Crystal record: AuPAsCl (R3m)

This crystal was modelled from AuSbAsI (R3m; itself made from HgTe by substitution) by replacing I by Cl, then replacing Sb by P.

PBEsol: plane-wave DFT (VASP), gave the structure

Computing times, on virtual CPUs of a shared server
Method | k-points | One run
PBEsol (VASP) | 11×11×11 | 2.7 min on 1 CPU
One run is the wall time to compute the 4-atom cell from scratch, at fixed geometry with those k-points, plus any analysis of its bands, orbitals and charges, which differs between methods.

A machine-learned potential finds that this structure, once disturbed, distorts and gains at least 181 meV per atom. The density of states is a broadened average over interpolated bands, and can be 20% or more from the value at the Fermi level itself. The formation energy's elemental references include orthorhombic P. The Fermi velocity is from interpolated bands, which at times puts it 10 to 20% too low.

The crystal is trigonal (R3m). Its primitive cell in POSCAR format:
AuPAsCl
1.0
3.932 0 0
-1.966 -3.4052 0
0 2.2701 -6.4429
As P Cl Au
1 1 1 1
Direct
0.1712 0.3423 0.5134
0.0473 0.0946 0.1419
0.6037 0.2074 0.8112
0.4278 0.8557 0.2835

In PBEsol it is unstable against its elements.

Property | PBEsol
Formation energy (eV/atom) | 0.149
Volume per atom (Å³) | 21.57
Density of states at E_F (states/eV per atom) | 0.47
Mean Fermi velocity (10⁵ m/s) | 5.5

It has no band gap in PBEsol. Local-orbital PBE in the program SIESTA disagrees on the volume per atom, giving 25.96 Å³. The machine-learned potential MACE-MPA-0 has no result, as it relaxes the crystal to another structure.